Relaxed structures: Ti4Ir7Co

Hydrostatic pressure was applied to Ti4Ir7Co. The atoms and the lattice relaxed at each pressure.

Ti4Ir7Co (C2/m), at 2.5 GPa, relaxed in PBEsol:
{"group": "C2/m", "cell": {"a": 8.556, "b": 5.083, "c": 8.79, "beta": 110.4}, "sites": [["Co", "2c", 0, 0, 0.5], ["Ir", "2b", 0, 0.5, 0], ["Ir", "4e", 0.25, 0.25, 0], ["Ir", "4f", 0.25, 0.25, 0.5], ["Ir", "4i", 0.2369, 0, 0.7454], ["Ti", "4i", 0.0602, 0, 0.1895], ["Ti", "4i", 0.0629, 0.5, 0.6862]]}

Ti4Ir7Co (C2/m), at 5 GPa, relaxed in PBEsol:
{"group": "C2/m", "cell": {"a": 8.53, "b": 5.069, "c": 8.765, "beta": 110.41}, "sites": [["Co", "2c", 0, 0, 0.5], ["Ir", "2b", 0, 0.5, 0], ["Ir", "4e", 0.25, 0.25, 0], ["Ir", "4f", 0.25, 0.25, 0.5], ["Ir", "4i", 0.2368, 0, 0.7454], ["Ti", "4i", 0.0606, 0, 0.1895], ["Ti", "4i", 0.0626, 0.5, 0.6861]]}

Ti4Ir7Co (C2/m), at 10 GPa, relaxed in PBEsol:
{"group": "C2/m", "cell": {"a": 8.481, "b": 5.042, "c": 8.718, "beta": 110.43}, "sites": [["Co", "2c", 0, 0, 0.5], ["Ir", "2b", 0, 0.5, 0], ["Ir", "4e", 0.25, 0.25, 0], ["Ir", "4f", 0.25, 0.25, 0.5], ["Ir", "4i", 0.2366, 0, 0.7453], ["Ti", "4i", 0.0614, 0, 0.1895], ["Ti", "4i", 0.0621, 0.5, 0.6859]]}
